Relaxed structures: Zr4CoCu3

One point defect at a time was put into Zr4CoCu3: Zr-on-Co antisite; Zr vacancy (next to 7 Cu). The perfect cell has 32 atoms. Its lattice was held, and the atoms relaxed.

Zr4CoCu3 (Pmm2), relaxed in r2SCAN:
{"group": "Pmm2", "cell": {"a": 3.276, "b": 4.132, "c": 10.134}, "sites": [["Co", "1a", 0, 0, 0.2592], ["Cu", "1b", 0, 0.5, 0.4205], ["Cu", "1c", 0.5, 0, 0.7706], ["Cu", "1d", 0.5, 0.5, 0.9205], ["Zr", "1a", 0, 0, 0.9984], ["Zr", "1b", 0, 0.5, 0.6966], ["Zr", "1c", 0.5, 0, 0.4793], ["Zr", "1d", 0.5, 0.5, 0.2049]]}

Zr4CoCu3 (Pmm2), relaxed in PBEsol:
{"group": "Pmm2", "cell": {"a": 3.243, "b": 4.101, "c": 10.037}, "sites": [["Co", "1a", 0, 0, 0.2606], ["Cu", "1b", 0, 0.5, 0.4192], ["Cu", "1c", 0.5, 0, 0.7711], ["Cu", "1d", 0.5, 0.5, 0.9202], ["Zr", "1a", 0, 0, 0.999], ["Zr", "1b", 0, 0.5, 0.6952], ["Zr", "1c", 0.5, 0, 0.4808], ["Zr", "1d", 0.5, 0.5, 0.2038]]}

A neutral Zr-on-Co antisite in Zr4CoCu3 (Pmm2), 32-atom cell, relaxed in r2SCAN:
{"group": "Fmm2", "cell": {"a": 8.263, "b": 13.103, "c": 20.268}, "sites": [["Co", "4a", 0, 0, 0.8655], ["Co", "8c", 0, 0.24, 0.3649], ["Cu", "8b", 0.25, 0.25, 0.2901], ["Cu", "8c", 0, 0.131, 0.1147], ["Cu", "8c", 0, 0.1353, 0.6146], ["Cu", "8d", 0.2483, 0, 0.789], ["Cu", "16e", 0.2459, 0.1327, 0.0414], ["Zr", "4a", 0, 0, 0.0094], ["Zr", "4a", 0, 0, 0.3734], ["Zr", "4a", 0, 0, 0.5152], ["Zr", "8b", 0.25, 0.25, 0.1534], ["Zr", "8c", 0, 0.1254, 0.7577], ["Zr", "8c", 0, 0.1306, 0.2533], ["Zr", "8c", 0, 0.2416, 0.4953], ["Zr", "8d", 0.2434, 0, 0.6518], ["Zr", "16e", 0.2166, 0.1305, 0.9005]]}

A neutral Zr-on-Co antisite in Zr4CoCu3 (Pmm2), 32-atom cell, relaxed in PBEsol:
{"group": "Fmm2", "cell": {"a": 8.202, "b": 12.971, "c": 20.074}, "sites": [["Co", "4a", 0, 0, 0.8638], ["Co", "8c", 0, 0.2333, 0.3653], ["Cu", "8b", 0.25, 0.25, 0.2915], ["Cu", "8c", 0, 0.1343, 0.1143], ["Cu", "8c", 0, 0.1376, 0.6139], ["Cu", "8d", 0.2473, 0, 0.7889], ["Cu", "16e", 0.2452, 0.1349, 0.0414], ["Zr", "4a", 0, 0, 0.0105], ["Zr", "4a", 0, 0, 0.3757], ["Zr", "4a", 0, 0, 0.5151], ["Zr", "8b", 0.25, 0.25, 0.1559], ["Zr", "8c", 0, 0.1253, 0.7555], ["Zr", "8c", 0, 0.1279, 0.253], ["Zr", "8c", 0, 0.2398, 0.4938], ["Zr", "8d", 0.2432, 0, 0.651], ["Zr", "16e", 0.2123, 0.1297, 0.9008]]}

A neutral Zr vacancy (next to 7 Cu) in Zr4CoCu3 (Pmm2), 32-atom cell, relaxed in r2SCAN:
{"group": "Fmm2", "cell": {"a": 8.263, "b": 13.103, "c": 20.268}, "sites": [["Co", "8b", 0.25, 0.25, 0.122], ["Co", "8d", 0.2461, 0, 0.618], ["Cu", "4a", 0, 0, 0.04], ["Cu", "4a", 0, 0, 0.5407], ["Cu", "8c", 0, 0.1154, 0.2891], ["Cu", "8c", 0, 0.1218, 0.7918], ["Cu", "8c", 0, 0.2441, 0.0388], ["Cu", "16e", 0.2437, 0.1155, 0.866], ["Zr", "4a", 0, 0, 0.4041], ["Zr", "8b", 0.25, 0.25, 0.2542], ["Zr", "8c", 0, 0.1242, 0.1469], ["Zr", "8c", 0, 0.1266, 0.6474], ["Zr", "8c", 0, 0.2461, 0.3987], ["Zr", "8d", 0.2466, 0, 0.7481], ["Zr", "16e", 0.2436, 0.127, 0.5097]]}

A neutral Zr vacancy (next to 7 Cu) in Zr4CoCu3 (Pmm2), 32-atom cell, relaxed in PBEsol:
{"group": "Fmm2", "cell": {"a": 8.202, "b": 12.971, "c": 20.074}, "sites": [["Co", "8b", 0.25, 0.25, 0.1222], ["Co", "8d", 0.2473, 0, 0.6158], ["Cu", "4a", 0, 0, 0.0392], ["Cu", "4a", 0, 0, 0.5417], ["Cu", "8c", 0, 0.1147, 0.2901], ["Cu", "8c", 0, 0.1155, 0.7923], ["Cu", "8c", 0, 0.2454, 0.0396], ["Cu", "16e", 0.243, 0.1119, 0.8658], ["Zr", "4a", 0, 0, 0.4061], ["Zr", "8b", 0.25, 0.25, 0.2561], ["Zr", "8c", 0, 0.1248, 0.1473], ["Zr", "8c", 0, 0.127, 0.6485], ["Zr", "8c", 0, 0.2475, 0.399], ["Zr", "8d", 0.2498, 0, 0.7451], ["Zr", "16e", 0.2445, 0.1272, 0.5089]]}
